Relaxed structures: GeSi3O8

Films of GeSi3O8 were cut with (010) or (100) faces. Each has the bulk's composition, and bare surfaces. Indices refer to the conventional cell of the ordered crystal (Cmmm). On the tetragonal axes of the simpler crystal in which Si and Ge aren't told apart, (010) is of the type {110} and (100) is of the type {110}. The in-plane lattice was held at the bulk's, and all atoms relaxed.

The (010) surface of GeSi3O8 (Cmmm), 9.1 Å film, relaxed in PBE (VASP):
36
Lattice="6.0461 0 0 0 5.4998 0 0 0 21.4514" pbc="T T F"
O 3.023 0 6.529
O 3.023 2.75 6.509
Si 3.023 1.392 7.518
O 1.138 1.452 7.538
O 4.908 1.452 7.538
O 1.138 4.048 7.538
O 4.908 4.048 7.538
Si 3.023 4.108 7.518
Ge 0 0 7.763
Si 0 2.75 7.842
O 3.023 0 8.812
O 3.023 2.75 8.871
O 0 0 9.6
O 0 2.75 9.555
Ge 3.023 0 10.726
Si 0 1.386 10.726
O 1.791 1.441 10.726
O 4.255 1.441 10.726
Si 3.023 2.75 10.726
Si 0 4.114 10.726
O 1.791 4.059 10.726
O 4.255 4.059 10.726
O 0 0 11.851
O 0 2.75 11.897
O 3.023 0 12.639
O 3.023 2.75 12.581
Si 0 2.75 13.61
Ge 0 0 13.689
Si 3.023 1.392 13.933
O 1.138 1.452 13.913
O 4.908 1.452 13.913
O 1.138 4.048 13.913
O 4.908 4.048 13.913
Si 3.023 4.108 13.933
O 3.023 0 14.923
O 3.023 2.75 14.943

The (100) surface of GeSi3O8 (Cmmm), 9.1 Å film, relaxed in PBE (VASP):
36
Lattice="5.4998 0 0 0 6.0983 0 0 0 21.4362" pbc="T T F"
O 1.461 0 6.484
O 4.039 0 6.484
Ge 0 0 7.505
Si 2.75 0 7.576
O 2.75 1.94 7.555
O 0 1.967 7.576
O 0 4.131 7.576
O 2.75 4.158 7.555
Si 1.392 3.049 7.818
Si 4.108 3.049 7.818
O 1.438 0 8.901
O 4.062 0 8.901
O 1.441 3.049 9.527
O 4.059 3.049 9.527
Si 1.399 0 10.718
Si 4.101 0 10.718
O 0 1.156 10.718
O 2.75 1.217 10.718
Ge 0 3.049 10.718
Si 2.75 3.049 10.718
O 0 4.942 10.718
O 2.75 4.881 10.718
O 1.441 3.049 11.909
O 4.059 3.049 11.909
O 1.438 0 12.535
O 4.062 0 12.535
Si 1.392 3.049 13.619
Si 4.108 3.049 13.619
Ge 0 0 13.931
Si 2.75 0 13.86
O 2.75 1.94 13.881
O 0 1.967 13.861
O 0 4.131 13.861
O 2.75 4.158 13.881
O 1.461 0 14.952
O 4.039 0 14.952
